VRuCoSi3 (Pmm2)

VRuCoSi3 was built from MoRuCoSi3 (Pmm2; itself made from CoSi2 by substitution) by replacing Mo by V.

Method
The geometry is from r2SCAN (VASP, 500 eV cutoff) under symmetry constraints. Single-point runs followed with the hybrid HSE06 (VASP). Values from PBEsol (GPAW) and the machine-learned potential PET-OMat-S follow a separate relaxation.

Computing times, on virtual CPUs of a shared AMD EPYC server
Method | k-points | One run
r2SCAN (VASP) | 9×9×6 | not given
r2SCAN (GPAW) | 9×9×6 | 3.7 min on 8 CPUs
PBEsol (GPAW) | 9×9×6 | 2.5 min on 4 CPUs
MS2 (VASP) | 9×9×6 | not given
M11-L (VASP) | 9×9×6 | not given
HSE06 (VASP) | 8×8×6 | not given
HSEsol (VASP) | 8×8×6 | not given
PET-OMat-S | n/a | under 1 s on 1 CPU
One run is the wall time to compute the 6-atom cell from scratch, at fixed geometry with those k-points, plus any analysis of its bands, orbitals and charges, which differs between methods. HSE06 (VASP) takes its exact exchange from every second k-point along each axis. HSEsol (VASP) takes its exact exchange from every second k-point along each axis.

A machine-learned potential finds that this structure, once disturbed, distorts and gains at least 46 meV per atom. The properties listed below are for a state with no moment on Co. HSE06 tends to make a metal's bands too wide and its moments too large, so a GGA is often nearer to measurement. The density of states is a broadened average over interpolated bands, and can be 20% or more from the value at the Fermi level itself.

Structure
The crystal is orthorhombic (Pmm2). Its primitive cell in fractional coordinates:
a, b, c = 3.775, 3.863, 5.756 Å; α, β, γ = 90°, 90°, 90°
Si 0.5 0 0.7649
Si 0 0.5 0.2236
Si 0 0.5 0.7739
Co 0 0 0.0014
V 0.5 0 0.2427
Ru 0.5 0.5 0.4936

Properties
Method | Formation energy (eV/atom) | Volume per atom (Å³) | Bulk modulus (GPa) | Density of states at E_F (states/eV per atom)
r2SCAN | −0.370 | 13.99 | n/a | 0.50
HSE06 | n/a | n/a | n/a | 0.28
PBEsol | −0.422 | 13.94 | n/a | 0.54
PET-OMat-S | −0.358 | 14.25 | 169 | n/a

It has no band gap in r2SCAN. It has none in HSE06 or HSEsol either.

Stability
At 0 K, PET-OMat-S finds it unstable, with imaginary vibration in a supercell of 48 atoms (down to 137i cm⁻¹).